Computed properties of MgHg2Zn2Se5 (I-4m2)

The starting structure is that of MgHg4Te5 (I-4m2), with half of the Hg replaced by Zn and Te replaced by Se in one ordered arrangement.

Method
Structure relaxed by HSE06 in our DFT code. Relaxed separately: r2SCAN (our DFT code) and the machine-learned potential MACE-MPA-0.

Computing times, on virtual CPUs of a shared AMD EPYC server
Method | k-points | One run
HSE06 (our DFT code) | 4×4×4 | 85 s on 4 CPUs
r2SCAN (our DFT code) | 6×6×6 | 2.1 min on 1 CPU
r2SCAN+rVV10 (our DFT code) | 6×6×6 | 1.8 min on 1 CPU
mBEEF (VASP) | 6×6×6 | not given
HSEsol (our DFT code) | 4×4×4 | 3.3 min on 4 CPUs
MACE-MPA-0 | n/a | under 1 s on 1 CPU
One run is the wall time to compute the 10-atom cell from scratch, at fixed geometry with those k-points, plus any analysis of its bands, orbitals and charges, which differs between methods. Semilocal runs correct the energies, forces and stresses of HSE06 (our DFT code) and HSEsol (our DFT code) for a coarse k-mesh, and a single run's time leaves them out.

Spin-orbit coupling is left out of the properties listed below, though the crystal holds Hg. The HSE06 k-mesh is coarse, which can put its gap about 0.05 eV off.

Structure
data_MgHg2Zn2Se5
_symmetry_space_group_name_H-M 'I-4m2'
_symmetry_Int_Tables_number 119
_cell_length_a 4.192
_cell_length_b 4.192
_cell_length_c 29.806
_cell_angle_alpha 90
_cell_angle_beta 90
_cell_angle_gamma 90
loop_
_atom_site_label
_atom_site_fract_x
_atom_site_fract_y
_atom_site_fract_z
Mg1 0 0 0.5
Zn1 0 0 0.2956
Se1 0 0.5 0.25
Se2 0.5 0 0.1593
Se3 0 0.5 0.0497
Hg1 0 0 0.1045

Mg has 4 Se at 2.57 Å; Zn has 4 Se at 2.49 to 2.50 Å; Hg has 4 Se at 2.66 Å.

Properties
Property | HSE06 | r2SCAN | MACE-MPA-0
Band gap (eV) | 1.34 | 0.86 | n/a
Formation energy (eV/atom) | −0.744 | −0.715 | −0.607
Volume per atom (Å³) | 26.19 | 26.00 | 27.17
Bulk modulus (GPa) | n/a | n/a | 46
Harmonic-mean electron mass (m_e) | n/a | 0.088 | n/a
Harmonic-mean hole mass (m_e) | n/a | 0.22 | n/a

In HSE06 the gap is direct. VdW-DF-cx in the program VASP disagrees on the band gap, giving 0.36 eV. PBEsol in our DFT code disagrees on the band gap, giving 0.37 eV.

Stability
At 0 K, HSE06 finds no imaginary vibration at the zone centre.